Relaxed structures: CsRbCa2AsSb

In CsRbCa2AsSb, every Cs atom was replaced by Na or K. Each began in the structure of CsRbCa2AsSb, and the atoms and the lattice relaxed within its symmetry.

CsRbCa2AsSb (P4mm), relaxed in r2SCAN+D4 (our DFT code):
{"group": "P4mm", "cell": {"a": 5.257, "c": 8.446}, "sites": [["As", "1b", 0.5, 0.5, 0.8143], ["Ca", "2c", 0, 0.5, 0.6463], ["Cs", "1a", 0, 0, 0.001], ["Rb", "1b", 0.5, 0.5, 0.2684], ["Sb", "1a", 0, 0, 0.4431]]}

RbNaCa2AsSb (P4mm), unstable to distortion according to a learned potential, relaxed in PBEsol (our DFT code):
{"group": "P4mm", "cell": {"a": 5.21, "c": 7.649}, "sites": [["As", "1b", 0.5, 0.5, 0.8198], ["Ca", "2c", 0, 0.5, 0.6497], ["Na", "1a", 0, 0, 0.0183], ["Rb", "1b", 0.5, 0.5, 0.258], ["Sb", "1a", 0, 0, 0.4239]]}

RbNaCa2AsSb (P4mm), unstable to distortion according to a learned potential, relaxed in LDA (CP2K):
{"group": "P4mm", "cell": {"a": 5.156, "c": 7.548}, "sites": [["As", "1b", 0.5, 0.5, 0.8195], ["Ca", "2c", 0, 0.5, 0.6493], ["Na", "1a", 0, 0, 0.0213], ["Rb", "1b", 0.5, 0.5, 0.2559], ["Sb", "1a", 0, 0, 0.4241]]}

KRbCa2AsSb (P4mm), relaxed in PBEsol (our DFT code):
{"group": "P4mm", "cell": {"a": 5.2, "c": 8.002}, "sites": [["As", "1b", 0.5, 0.5, 0.8222], ["Ca", "2c", 0, 0.5, 0.6485], ["K", "1a", 0, 0, 0.0035], ["Rb", "1b", 0.5, 0.5, 0.2623], ["Sb", "1a", 0, 0, 0.4344]]}

KRbCa2AsSb (P4mm), relaxed in r2SCAN+D4 (our DFT code):
{"group": "P4mm", "cell": {"a": 5.233, "c": 8.069}, "sites": [["As", "1b", 0.5, 0.5, 0.8224], ["Ca", "2c", 0, 0.5, 0.6485], ["K", "1a", 0, 0, 0.0036], ["Rb", "1b", 0.5, 0.5, 0.2612], ["Sb", "1a", 0, 0, 0.4351]]}

KRbCa2AsSb (P4mm), relaxed in LDA (CP2K):
{"group": "P4mm", "cell": {"a": 5.136, "c": 7.884}, "sites": [["As", "1b", 0.5, 0.5, 0.8246], ["Ca", "2c", 0, 0.5, 0.6487], ["K", "1a", 0, 0, 0.0035], ["Rb", "1b", 0.5, 0.5, 0.2604], ["Sb", "1a", 0, 0, 0.4336]]}
